Relaxed structures: Mn3PdTe4

In Mn3PdTe4, one Mn atom in 12 (next to 2 Mn and 6 Te) was replaced by Li, Ni or Cd. All runs used one cell of 32 atoms, in which the atoms and the lattice relaxed.

Mn3PdTe4 (C2/m), spin-polarized, relaxed in PBE:
{"group": "C2/m", "cell": {"a": 14.07, "b": 4.153, "c": 7.213, "beta": 120.47}, "sites": [["Mn", "2d", 0, 0.5, 0.5], ["Mn", "4i", 0.2468, 0, 0.2408], ["Pd", "2a", 0, 0, 0], ["Te", "4i", 0.1237, 0.5, 0.9537], ["Te", "4i", 0.1268, 0, 0.4615]]}

Li substituting for Mn (next to 2 Mn and 6 Te) in Mn3PdTe4 (C2/m), 1 in 12, spin-polarized, relaxed in PBE:
{"group": "C2/m", "cell": {"a": 14.337, "b": 8.312, "c": 14.12, "beta": 120.33}, "sites": [["Li", "2c", 0, 0, 0.5], ["Mn", "2d", 0, 0.5, 0.5], ["Mn", "4g", 0, 0.2553, 0], ["Mn", "4i", 0.1231, 0, 0.7525], ["Mn", "4i", 0.1267, 0.5, 0.753], ["Mn", "8j", 0.1255, 0.2441, 0.2521], ["Pd", "4f", 0.25, 0.25, 0.5], ["Pd", "4i", 0.2493, 0.5, 0.0034], ["Te", "4i", 0.1031, 0.5, 0.3741], ["Te", "4i", 0.1043, 0, 0.3741], ["Te", "4i", 0.1439, 0, 0.1185], ["Te", "4i", 0.1465, 0.5, 0.1281], ["Te", "8j", 0.1015, 0.2515, 0.8732], ["Te", "8j", 0.1471, 0.2531, 0.6277]]}

Ni substituting for Mn (next to 2 Mn and 6 Te) in Mn3PdTe4 (C2/m), 1 in 12, spin-polarized, relaxed in PBE:
{"group": "C2/m", "cell": {"a": 14.429, "b": 8.302, "c": 13.952, "beta": 121.01}, "sites": [["Mn", "2c", 0, 0, 0.5], ["Mn", "4g", 0, 0.2536, 0], ["Mn", "4i", 0.126, 0, 0.7509], ["Mn", "4i", 0.1278, 0.5, 0.7493], ["Mn", "8j", 0.1301, 0.247, 0.255], ["Ni", "2d", 0, 0.5, 0.5], ["Pd", "4f", 0.25, 0.25, 0.5], ["Pd", "4i", 0.2493, 0.5, 0.9992], ["Te", "4i", 0.0174, 0, 0.8701], ["Te", "4i", 0.0185, 0.5, 0.8711], ["Te", "4i", 0.2205, 0.5, 0.6178], ["Te", "4i", 0.2269, 0, 0.6247], ["Te", "8j", 0.0201, 0.2546, 0.3787], ["Te", "8j", 0.228, 0.2499, 0.1253]]}

Cd substituting for Mn (next to 2 Mn and 6 Te) in Mn3PdTe4 (C2/m), 1 in 12, spin-polarized, relaxed in PBE:
{"group": "C2/m", "cell": {"a": 14.479, "b": 8.388, "c": 14.167, "beta": 120.55}, "sites": [["Cd", "2c", 0, 0, 0.5], ["Mn", "2d", 0, 0.5, 0.5], ["Mn", "4g", 0, 0.2478, 0], ["Mn", "4i", 0.1322, 0, 0.7562], ["Mn", "4i", 0.1325, 0.5, 0.7568], ["Mn", "8j", 0.1275, 0.2494, 0.2498], ["Pd", "4f", 0.25, 0.25, 0.5], ["Pd", "4i", 0.2478, 0, 0.9977], ["Te", "4i", 0.0193, 0, 0.8736], ["Te", "4i", 0.0236, 0.5, 0.8794], ["Te", "4i", 0.2285, 0.5, 0.6248], ["Te", "4i", 0.2365, 0, 0.6286], ["Te", "8j", 0.0189, 0.26, 0.3677], ["Te", "8j", 0.2263, 0.249, 0.1235]]}
